Crystal record: Na3Li2SbO5 (Cm)

Na3Li2SbO5 was built from Li5BiO5 (Cm) by replacing Bi by Sb, then replacing 60% of the Li by Na in an ordered pattern.

We optimised the atoms and lattice with plane-wave HSE06 in VASP, keeping the symmetry. For comparison we relaxed it with r2SCAN (VASP) and the machine-learned potential MACE-MPA-0.

Computing times, on virtual CPUs of a shared Intel Xeon server
Method | k-points | One run
HSE06 (VASP) | 4×4×3 | 12 min on 16 CPUs
r2SCAN (VASP) | 7×7×5 | 6.7 min on 2 CPUs
SCAN (VASP) | 7×7×5 | 7.8 min on 2 CPUs
r2SCAN50 (VASP) | 4×4×3 | 8.3 min on 16 CPUs
MACE-MPA-0 | n/a | under 1 s on 1 CPU
One run is the wall time to compute the 11-atom cell from scratch, at fixed geometry with those k-points, plus any analysis of its bands, orbitals and charges, which differs between methods. Semilocal runs correct the energies, forces and stresses of HSE06 (VASP) for a coarse k-mesh, and a single run's time leaves them out.

Spin-orbit coupling is left out of the properties listed below, though the crystal holds Sb. The HSE06 k-mesh is coarse, which can put its gap about 0.05 eV off.

data_Na3Li2SbO5
_symmetry_space_group_name_H-M 'Cm'
_symmetry_Int_Tables_number 8
_cell_length_a 10.292
_cell_length_b 4.191
_cell_length_c 6.412
_cell_angle_alpha 90
_cell_angle_beta 105.89
_cell_angle_gamma 90
loop_
_atom_site_label
_atom_site_fract_x
_atom_site_fract_y
_atom_site_fract_z
Na1 0.0081 0 0.9993
Na2 0.9774 0 0.5087
Na3 0.6842 0 0.3689
Li1 0.3703 0 0.1247
Li2 0.3873 0 0.7404
O1 0.8327 0 0.1535
O2 0.8271 0 0.7054
O3 0.5482 0 0.0255
O4 0.5438 0 0.5976
O5 0.2081 0 0.8809
Sb1 0.6913 0 0.8683

Method | Band gap (eV) | Formation energy (eV/atom) | Volume per atom (Å³) | Bulk modulus (GPa)
HSE06 | 3.89 | −1.695 | 12.09 | n/a
r2SCAN | 2.85 | −1.862 | 11.97 | n/a
MACE-MPA-0 | n/a | −1.761 | 12.56 | 63

In HSE06 the gap is indirect. r2SCAN50 typically makes a semiconductor's gap 2.2 eV too wide. The hybrid r2SCAN50 in the program VASP disagrees on the band gap, giving 7.10 eV.

At 0 K, MACE-MPA-0 finds no imaginary vibration at the zone centre. Its HSE06 energy of mixing from Li5SbO5 and Na5SbO5 in the C2/m structure is +36 meV/atom.